MnZn2 (P4/mmm)

MnZn2 was built from MnGa2 (P4/mmm) by replacing Ga by Al, then replacing Al by Zn.

PBEsol: plane-wave DFT (VASP), gave the structure
PET-OMat-S: machine-learned potential, relaxed for itself
r2SCAN: meta-GGA DFT (VASP), relaxed for itself
TM: meta-GGA DFT (VASP), relaxed for itself

Computing times, on virtual CPUs of a shared Intel Xeon server
Method | k-points | One run
PBEsol (VASP) | 9×9×15 | not given
r2SCAN (VASP) | 9×9×15 | not given
TM (VASP) | 9×9×15 | not given
PET-OMat-S | n/a | under 1 s on 1 CPU
PBEsol+DMFT (w2dynamics) | 20×12×12 | 3.6 min on 8 CPUs
One run is the wall time to compute the 3-atom cell from scratch, at fixed geometry with those k-points, plus any analysis of its bands, orbitals and charges, which differs between methods. DMFT's k-points and times are for primitive cells, which can have fewer atoms, and one run covers its bands and all the iterations of its loop.

The formation energy's elemental references include antiferromagnetic fcc Mn. TM is Tao and Mo's meta-GGA, which comes from an expansion of the density matrix. The density of states is a broadened average over interpolated bands, and can be 20% or more from the value at the Fermi level itself. Bulk MnZn2 was computed with parallel spins. At its relaxed geometry under PBEsol, the lower of two antiparallel starts ends about 25 meV per magnetic atom lower, so the moment, gap and stability given are not the ground state's.

Property | PBEsol | PET-OMat-S | r2SCAN | TM
Formation energy (eV/atom) | 0.252 | 0.168 | n/a | 0.279
Spin moment per atom (μB) | 0.90 | n/a | 1.14 | 0.97
Volume per atom (Å³) | 16.07 | 17.17 | n/a | 16.27
Bulk modulus (GPa) | 81 | 63 | n/a | n/a
Density of states at E_F (states/eV per atom) | 0.77 | n/a | 0.48 | 0.67
Shear modulus (GPa) | 40 | 29 | n/a | n/a
Debye temperature from elasticity (K) | 328 | 285 | n/a | n/a

It has no band gap in PBEsol, and the states at the Fermi level are mainly Mn d. OFR2 in the program VASP has no result, as it failed a test of convergence. Dynamical mean-field theory (PBEsol+DMFT in w2dynamics; U = 6 eV and J = 0.76 eV on Mn d) describes the paramagnet at 600 K. Such results depend on U and J. The paramagnet is a bad metal, in which d electrons of Mn scatter too strongly to form quasiparticles, so it has no mass enhancement. It has unscreened d moments of up to 2.7 μB.

At 0 K, PBEsol finds no imaginary vibration at the zone centre. In PBEsol it is unstable against its elements.

data_MnZn2
_symmetry_space_group_name_H-M 'P4/mmm'
_symmetry_Int_Tables_number 123
_cell_length_a 4.242
_cell_length_b 4.242
_cell_length_c 2.68
_cell_angle_alpha 90
_cell_angle_beta 90
_cell_angle_gamma 90
loop_
_atom_site_label
_atom_site_fract_x
_atom_site_fract_y
_atom_site_fract_z
Mn1 0 0 0
Zn1 0 0.5 0.5